Relaxed structures: CdHgSSe

One point defect at a time was put into CdHgSSe: S vacancy (site 2 of 4); S vacancy (site 4 of 4); Cd-on-Hg antisite (next to 3 S and 1 Se). The perfect cell has 32 atoms. Its lattice was held, and the atoms relaxed.

CdHgSSe (Cm), relaxed in HSE06:
{"group": "Cm", "cell": {"a": 27.966, "b": 4.268, "c": 7.383, "beta": 94.97}, "sites": [["Cd", "2a", 0.1226, 0, 0.3823], ["Cd", "2a", 0.2511, 0, 0.7485], ["Cd", "2a", 0.2533, 0.5, 0.2524], ["Cd", "2a", 0.4946, 0.5, 0.998], ["Hg", "2a", 0.0008, 0.5, 0.4992], ["Hg", "2a", 0.1231, 0.5, 0.8701], ["Hg", "2a", 0.3764, 0, 0.1348], ["Hg", "2a", 0.3785, 0.5, 0.6156], ["S", "2a", 0.093, 0.5, 0.5298], ["S", "2a", 0.3451, 0.5, 0.281], ["S", "2a", 0.4684, 0, 0.1583], ["S", "2a", 0.4705, 0.5, 0.6533], ["Se", "2a", 0.09, 0, 0.0334], ["Se", "2a", 0.2181, 0, 0.4043], ["Se", "2a", 0.2187, 0.5, 0.9072], ["Se", "2a", 0.3461, 0, 0.7818]]}

A neutral S vacancy (site 2 of 4) in CdHgSSe (Cm), 32-atom cell, relaxed in HSE06:
31
Lattice="-0.6447 4.2679 7.3544 0.6447 4.2679 -7.3544 -13.9829 -2.134 -0.0108" pbc="T T T"
Cd -6.339 4.259 -5.395
S -3.81 4.265 -4.997
Cd -10.175 2.134 -4.567
Se -7.531 2.131 -4.352
S -11.13 4.267 -3.471
Hg -1.888 4.286 -2.447
Cd -6.733 2.154 -1.832
Cd -6.763 6.39 -1.832
Se -4.104 2.307 -1.643
Se -4.128 6.238 -1.637
Hg -10.37 0.017 -0.905
Hg -10.476 4.246 -0.927
Se -7.85 4.263 -0.683
Se -7.747 0.011 -0.627
Cd -0.317 4.266 -0.077
Se -11.625 2.117 0.187
Se -11.49 6.414 0.223
Hg -3.878 1.96 0.924
Hg -3.87 6.561 0.934
S -1.108 2.107 1.09
S -1.091 6.43 1.097
Cd -7.067 4.277 1.859
S -4.544 4.265 2.066
Cd -10.796 2.129 2.759
Se -8.171 2.137 2.984
Hg -14.206 0.383 3.36
Hg -14.166 3.874 3.36
S -11.741 4.265 3.903
Hg -4.215 4.268 4.618
S -1.364 4.273 4.784
Cd -0.777 4.273 7.306

A neutral S vacancy (site 2 of 4) in CdHgSSe (Cm), 32-atom cell, relaxed in PBEsol:
31
Lattice="-0.6383 4.2292 7.2894 0.6383 4.2292 -7.2894 -13.8563 -2.1146 -0.0117" pbc="T T T"
Cd -6.257 4.232 -5.329
S -3.741 4.254 -4.909
Cd -10.09 2.097 -4.525
Se -7.461 2.12 -4.31
S -11.079 4.193 -3.446
Hg -1.813 4.382 -2.516
Cd -6.635 2.159 -1.82
Cd -6.688 6.338 -1.822
Se -4.018 2.391 -1.662
Se -4.065 6.191 -1.629
Hg -10.241 0.005 -0.893
Hg -10.389 4.179 -0.947
Se -7.775 4.233 -0.677
Se -7.627 0.028 -0.612
Cd -0.333 4.218 -0.092
Se -11.536 2.074 0.183
Se -11.382 6.34 0.219
Hg -3.841 1.935 0.882
Hg -3.838 6.495 0.952
S -1.121 2.074 1.059
S -1.1 6.355 1.088
Cd -7.007 4.238 1.846
S -4.506 4.229 2.052
Cd -10.737 2.067 2.736
Se -8.119 2.117 2.958
Hg -14.026 3.796 3.335
Hg -0.33 2.407 3.395
S -11.618 4.202 3.877
Hg -4.178 4.279 4.595
S -1.397 4.23 4.766
Cd -0.769 4.216 7.252

A neutral S vacancy (site 2 of 4) in CdHgSSe (Cm), 32-atom cell, relaxed in r2SCAN:
31
Lattice="-0.6417 4.268 7.3505 0.6417 4.268 -7.3505 -13.975 -2.134 -0.0158" pbc="T T T"
Cd -6.351 4.265 -5.39
S -3.818 4.271 -4.978
Cd -10.186 2.128 -4.549
Se -7.538 2.13 -4.357
S -11.156 4.255 -3.463
Hg -1.643 4.347 -2.533
Cd -6.702 2.18 -1.85
Cd -6.727 6.379 -1.848
Se -4.065 2.383 -1.693
Se -4.088 6.216 -1.671
Hg -10.314 0.006 -0.891
Hg -10.473 4.244 -0.925
Se -7.839 4.27 -0.688
Se -7.689 0.018 -0.641
Cd -0.301 4.262 0.024
Se -11.609 2.103 0.202
Se -11.485 6.417 0.234
Hg -3.95 1.887 0.839
Hg -3.948 6.563 0.91
S -1.139 2.093 1.083
S -1.114 6.434 1.104
Cd -7.058 4.275 1.856
S -4.543 4.252 2.046
Cd -10.816 2.118 2.78
Se -8.184 2.141 2.979
Hg -14.261 0.357 3.381
Hg -14.174 3.879 3.376
S -11.737 4.261 3.919
Hg -4.268 4.29 4.616
S -1.398 4.278 4.805
Cd -0.775 4.267 7.308

A neutral S vacancy (site 4 of 4) in CdHgSSe (Cm), 32-atom cell, relaxed in HSE06:
31
Lattice="-0.6447 4.2679 7.3544 0.6447 4.2679 -7.3544 -13.9829 -2.134 -0.0108" pbc="T T T"
Cd -6.429 4.269 -5.452
S -3.872 4.231 -5.227
Cd -10.211 2.082 -4.561
Se -7.555 2.126 -4.354
Hg -13.631 4.269 -3.524
S -11.071 4.274 -3.52
Hg -3.286 4.393 -2.765
S -0.668 4.256 -2.628
Cd -6.787 2.121 -1.827
Cd -6.699 6.414 -1.7
Se -4.162 2.128 -1.579
Se -4.045 6.402 -1.221
Hg -10.518 -0.007 -1.115
Hg -10.389 4.264 -1.06
Se -7.877 0.009 -0.657
Se -7.782 4.257 -0.618
Cd -0.037 0.403 -0.284
Cd -0.013 3.87 -0.277
Se -11.465 2.152 0.211
Se -11.494 6.375 0.189
Hg -3.744 2.128 1.044
S -1.045 2.138 1.2
Hg -2.803 6.412 1.325
Cd -7.014 4.274 1.937
S -4.473 4.306 2.133
Cd -10.785 2.187 2.818
Hg -0.624 6.405 3.002
Se -8.115 2.146 3.095
S -11.99 4.26 3.76
Hg -3.915 4.133 4.596
S -1.308 4.288 4.715

A neutral S vacancy (site 4 of 4) in CdHgSSe (Cm), 32-atom cell, relaxed in PBEsol:
31
Lattice="-0.6383 4.2292 7.2894 0.6383 4.2292 -7.2894 -13.8563 -2.1146 -0.0117" pbc="T T T"
Cd -6.365 4.229 -5.411
S -3.829 4.166 -5.209
Cd -10.119 2.06 -4.517
Se -7.489 2.108 -4.318
Hg -13.508 4.234 -3.501
S -10.963 4.237 -3.497
Hg -3.261 4.354 -2.763
S -0.658 4.203 -2.611
Cd -6.724 2.095 -1.812
Cd -6.628 6.364 -1.673
Se -4.122 2.105 -1.578
Se -3.995 6.346 -1.204
Hg -10.461 -0.015 -1.089
Hg -10.295 4.22 -1.055
Se -7.823 0.01 -0.649
Se -7.702 4.217 -0.61
Cd -0.078 0.386 -0.255
Cd -0.038 3.833 -0.257
Se -11.375 2.139 0.227
Se -11.416 6.299 0.2
Hg -3.74 2.114 1.035
S -1.068 2.12 1.218
Hg -2.713 6.366 1.281
Cd -6.937 4.241 1.92
S -4.417 4.305 2.083
Cd -10.667 2.169 2.801
Hg -0.588 6.352 2.998
Se -8.021 2.128 3.073
S -11.88 4.217 3.729
Hg -3.879 4.089 4.527
S -1.291 4.269 4.668

A neutral S vacancy (site 4 of 4) in CdHgSSe (Cm), 32-atom cell, relaxed in r2SCAN:
31
Lattice="-0.6417 4.268 7.3505 0.6417 4.268 -7.3505 -13.975 -2.134 -0.0158" pbc="T T T"
Cd -6.422 4.265 -5.453
S -3.867 4.2 -5.257
Cd -10.214 2.083 -4.566
Se -7.562 2.13 -4.35
Hg -13.637 4.271 -3.469
S -11.063 4.278 -3.534
Hg -3.302 4.395 -2.796
S -0.666 4.232 -2.626
Cd -6.777 2.115 -1.828
Cd -6.692 6.422 -1.686
Se -4.157 2.121 -1.591
Se -4.029 6.402 -1.218
Hg -10.549 -0.014 -1.076
Hg -10.365 4.26 -1.081
Se -7.887 0.012 -0.652
Se -7.762 4.255 -0.611
Cd -0.087 0.404 -0.26
Cd -0.048 3.862 -0.257
Se -11.483 2.169 0.22
Se -11.525 6.349 0.192
Hg -3.785 2.132 1.048
S -1.07 2.14 1.234
Hg -2.685 6.422 1.261
Cd -7 4.284 1.945
S -4.459 4.346 2.097
Cd -10.761 2.189 2.814
Hg -0.555 6.408 2.97
Se -8.092 2.147 3.099
S -11.974 4.257 3.76
Hg -3.922 4.115 4.553
S -1.304 4.315 4.711

A neutral Cd-on-Hg antisite (next to 3 S and 1 Se) in CdHgSSe (Cm), 32-atom cell, relaxed in HSE06:
32
Lattice="-0.6447 4.2679 7.3544 0.6447 4.2679 -7.3544 -13.9829 -2.134 -0.0108" pbc="T T T"
Cd -6.416 4.269 -5.505
S -3.866 4.261 -5.296
Cd -10.155 2.134 -4.552
Se -7.498 2.134 -4.388
S -11.078 4.268 -3.469
Hg -3.156 4.275 -2.829
S -0.605 4.268 -2.552
Cd -6.8 2.133 -1.855
Se -4.164 2.134 -1.609
Se -4.157 6.402 -1.588
Hg -10.461 0 -0.966
Hg -10.457 4.268 -0.965
Se -7.809 -0.001 -0.689
Se -7.806 4.269 -0.689
Cd -0.151 -0.003 -0.015
Cd -0.15 4.271 -0.015
Se -11.487 2.134 0.237
Se -11.489 6.401 0.236
Hg -3.545 2.134 0.988
Cd -3.54 6.402 1.004
S -0.986 2.134 1.162
S -0.999 6.402 1.161
Cd -7.06 4.267 1.851
S -4.51 4.275 2.059
Cd -10.798 2.134 2.803
Se -8.14 2.134 2.969
Hg -14.284 0 3.66
Hg -14.287 4.268 3.658
S -11.726 4.268 3.884
Hg -3.801 4.261 4.525
S -1.25 4.267 4.802
Cd -7.435 2.135 5.5

A neutral Cd-on-Hg antisite (next to 3 S and 1 Se) in CdHgSSe (Cm), 32-atom cell, relaxed in PBEsol:
32
Lattice="-0.6383 4.2292 7.2894 0.6383 4.2292 -7.2894 -13.8563 -2.1146 -0.0117" pbc="T T T"
Cd -6.353 4.229 -5.455
S -3.833 4.219 -5.251
Cd -10.066 2.114 -4.512
Se -7.434 2.114 -4.353
S -10.969 4.23 -3.441
Hg -3.121 4.234 -2.809
S -0.593 4.23 -2.527
Cd -6.738 2.114 -1.842
Se -4.131 2.115 -1.594
Se -4.119 6.344 -1.57
Hg -10.369 -0.001 -0.962
Hg -10.364 4.23 -0.961
Se -7.736 -0.002 -0.681
Se -7.732 4.231 -0.681
Cd -0.162 -0.004 -0.015
Cd -0.16 4.233 -0.015
Se -11.393 2.115 0.24
Se -11.396 6.343 0.238
Hg -3.515 2.114 0.983
Cd -3.511 6.344 0.998
S -0.994 6.344 1.149
S -0.975 2.115 1.151
Cd -6.99 4.229 1.835
S -4.471 4.239 2.038
Cd -10.7 2.115 2.779
Se -8.066 2.115 2.94
Hg -14.151 0.001 3.625
Hg -14.157 4.229 3.623
S -11.613 4.229 3.846
Hg -3.759 4.225 4.48
S -1.232 4.228 4.763
Cd -7.362 2.115 5.449

A neutral Cd-on-Hg antisite (next to 3 S and 1 Se) in CdHgSSe (Cm), 32-atom cell, relaxed in r2SCAN:
32
Lattice="-0.6417 4.268 7.3505 0.6417 4.268 -7.3505 -13.975 -2.134 -0.0158" pbc="T T T"
Cd -6.416 4.269 -5.503
S -3.871 4.256 -5.298
Cd -10.15 2.134 -4.553
Se -7.497 2.134 -4.39
S -11.06 4.268 -3.473
Hg -3.148 4.276 -2.833
S -0.597 4.269 -2.548
Cd -6.799 2.133 -1.858
Se -4.167 2.134 -1.614
Se -4.157 6.402 -1.585
Hg -10.457 -0.001 -0.965
Hg -10.451 4.269 -0.963
Se -7.8 -0.002 -0.691
Se -7.796 4.27 -0.69
Cd -0.162 -0.003 -0.015
Cd -0.16 4.271 -0.014
Se -11.492 2.135 0.241
Se -11.494 6.401 0.24
Hg -3.55 2.134 0.987
Cd -3.542 6.402 1.003
S -0.986 2.134 1.157
S -1.004 6.402 1.156
Cd -7.057 4.267 1.848
S -4.512 4.28 2.052
Cd -10.788 2.134 2.799
Se -8.134 2.134 2.963
Hg -14.265 0 3.649
Hg -14.27 4.268 3.648
S -11.707 4.268 3.875
Hg -3.79 4.261 4.517
S -1.239 4.267 4.803
Cd -7.427 2.135 5.493
